Relaxed structures: Cu2CdGeSeTe3

Films of Cu2CdGeSeTe3 with (010) faces were cut to different thicknesses. Each has the bulk's composition, and bare surfaces. Indices refer to the conventional cell of the ordered crystal (Cm). On the tetragonal axes of the simpler crystal in which Se and Te aren't told apart, (010) is of the type {110}. The in-plane lattice was held at the bulk's, and all atoms relaxed.

The (010) surface of Cu2CdGeSeTe3 (Cm), 4.3 Å film, relaxed in HSE06 (VASP):
8
Lattice="7.3388 -0.0041 0 -2.2093 6.9068 0 0 0 17.0695" pbc="T T F"
Te 2.364 5.341 6.419
Cu 3.246 3.179 7.277
Te 1.194 0.542 8.535
Se 4.649 1.784 8.535
Cd 4.386 5.54 8.535
Ge 1.35 6.511 8.535
Cu 3.246 3.179 9.792
Te 2.364 5.341 10.651

The (010) surface of Cu2CdGeSeTe3 (Cm), 4.3 Å film, relaxed in PBEsol (GPAW):
8
Lattice="7.259 -0.0062 0 -2.1873 6.8491 0 0 0 17.0695" pbc="T T F"
Te 2.316 5.269 6.405
Cu 3.253 3.191 7.313
Te 1.138 0.56 8.535
Se 4.629 1.774 8.535
Cd 4.328 5.457 8.535
Ge 1.309 6.435 8.535
Cu 3.253 3.191 9.757
Te 2.316 5.269 10.665

The (010) surface of Cu2CdGeSeTe3 (Cm), 4.3 Å film, relaxed in r2SCAN (VASP):
8
Lattice="7.3206 -0.0016 0 -2.2014 6.9045 0 0 0 17.0695" pbc="T T F"
Te 2.322 5.32 6.398
Cu 3.281 3.235 7.31
Te 1.16 0.531 8.535
Se 4.649 1.805 8.535
Cd 4.4 5.464 8.535
Ge 1.339 6.508 8.535
Cu 3.281 3.235 9.76
Te 2.322 5.32 10.672

The (010) surface of Cu2CdGeSeTe3 (Cm), 8.5 Å film, relaxed in HSE06 (VASP):
16
Lattice="7.3388 -0.0041 0 -2.2093 6.9068 0 0 0 21.3425" pbc="T T F"
Te 2.732 6.172 6.313
Cu 3.01 3.963 7.313
Te -1.155 6.315 8.098
Ge 1.42 6.777 8.391
Se 3.565 2.324 8.822
Cd 5.838 3.726 9.001
Cu 5.099 6.671 10.433
Te 2.648 5.829 10.511
Te 0.083 2.377 10.831
Cu 2.534 3.22 10.91
Cd 3.273 0.274 12.342
Se -1.209 5.779 12.521
Ge 6.194 3.321 12.951
Te 3.619 2.859 13.245
Cu 0.445 0.511 14.03
Te 0.167 2.721 15.029

The (010) surface of Cu2CdGeSeTe3 (Cm), 8.5 Å film, relaxed in PBEsol (GPAW):
16
Lattice="7.259 -0.0062 0 -2.1873 6.8491 0 0 0 21.3425" pbc="T T F"
Te 2.925 6.115 6.514
Cu 3.116 3.997 7.66
Te -1.28 6.301 7.935
Ge 1.34 6.651 8.482
Se 3.536 2.272 9.063
Cd 5.697 3.837 9.101
Cu 4.969 6.538 10.281
Te 2.59 5.704 10.624
Te 0.054 2.283 10.718
Cu 2.433 3.116 11.061
Cd 3.161 0.415 12.241
Se -1.187 5.699 12.28
Ge 6.063 3.224 12.86
Te 3.443 2.873 13.407
Cu 0.58 0.576 13.683
Te 0.389 2.694 14.828

The (010) surface of Cu2CdGeSeTe3 (Cm), 8.5 Å film, relaxed in r2SCAN (VASP):
16
Lattice="7.3206 -0.0016 0 -2.2014 6.9045 0 0 0 21.3425" pbc="T T F"
Te 2.757 6.132 6.353
Cu 3.061 3.997 7.457
Te -1.184 6.343 8.061
Ge 1.409 6.758 8.426
Se 3.56 2.323 8.909
Cd 5.801 3.78 9.012
Cu 5.064 6.646 10.383
Te 2.644 5.796 10.564
Te 0.084 2.344 10.779
Cu 2.505 3.194 10.959
Cd 3.241 0.329 12.331
Se -1.201 5.777 12.434
Ge 6.171 3.305 12.916
Te 3.577 2.89 13.282
Cu 0.501 0.545 13.885
Te 0.198 2.681 14.989

The (010) surface of Cu2CdGeSeTe3 (Cm), 12.8 Å film, relaxed in HSE06 (VASP):
24
Lattice="7.3388 -0.0041 0 -2.2093 6.9068 0 0 0 25.6155" pbc="T T F"
Te 2.61 6.23 6.194
Cu 2.959 4.003 7.097
Te -1.148 6.376 8.237
Ge 1.433 6.834 8.347
Se 3.61 2.396 8.591
Cd 5.879 3.721 8.926
Te 2.67 5.952 10.481
Cu 2.551 3.387 10.557
Cu 5.175 6.689 10.617
Te 0.161 2.425 10.778
Te 3.701 2.77 12.808
Ge 6.226 3.466 12.808
Se -1.253 5.893 12.808
Cd 1.299 6.816 12.808
Te 0.161 2.425 14.838
Cu 5.175 6.689 14.999
Cu 2.551 3.387 15.059
Te 2.67 5.952 15.134
Cd 5.879 3.721 16.689
Se 3.61 2.396 17.024
Ge 1.433 6.834 17.269
Te -1.148 6.376 17.378
Cu 2.959 4.003 18.518
Te 2.61 6.23 19.421

The (010) surface of Cu2CdGeSeTe3 (Cm), 12.8 Å film, relaxed in PBEsol (GPAW):
24
Lattice="7.259 -0.0062 0 -2.1873 6.8491 0 0 0 25.6155" pbc="T T F"
Te 2.788 6.236 6.37
Cu 3.076 4.068 7.346
Te -1.204 6.332 8.25
Ge 1.409 6.736 8.449
Se 3.548 2.365 8.742
Cd 5.745 3.745 9.061
Cu 2.456 3.346 10.626
Te 2.649 5.855 10.587
Cu 5.1 6.586 10.627
Te 0.142 2.345 10.762
Te 3.589 2.714 12.808
Ge 6.134 3.406 12.808
Se -1.295 5.879 12.808
Cd 1.218 6.755 12.808
Te 0.142 2.345 14.853
Cu 2.456 3.346 14.99
Te 2.649 5.855 15.028
Cu 5.1 6.586 14.988
Cd 5.745 3.745 16.555
Se 3.548 2.365 16.873
Ge 1.409 6.736 17.167
Te -1.204 6.332 17.365
Cu 3.076 4.068 18.27
Te 2.788 6.236 19.245

The (010) surface of Cu2CdGeSeTe3 (Cm), 12.8 Å film, relaxed in r2SCAN (VASP):
24
Lattice="7.3206 -0.0016 0 -2.2014 6.9045 0 0 0 25.6155" pbc="T T F"
Te 2.602 6.183 6.226
Cu 2.968 4.03 7.241
Te -1.171 6.394 8.28
Ge 1.431 6.823 8.384
Se 3.613 2.399 8.664
Cd 5.867 3.747 8.968
Te 2.684 5.929 10.524
Cu 2.532 3.39 10.591
Cu 5.162 6.683 10.647
Te 0.182 2.4 10.772
Te 3.68 2.772 12.808
Ge -1.098 3.48 12.808
Se -1.265 5.931 12.808
Cd 1.283 6.831 12.808
Te 0.182 2.4 14.843
Cu 2.532 3.39 15.025
Cu 5.162 6.683 14.969
Te 2.684 5.929 15.092
Cd 5.867 3.747 16.647
Se 3.613 2.399 16.951
Ge 1.431 6.823 17.231
Te -1.171 6.394 17.335
Cu 2.968 4.03 18.374
Te 2.602 6.183 19.39
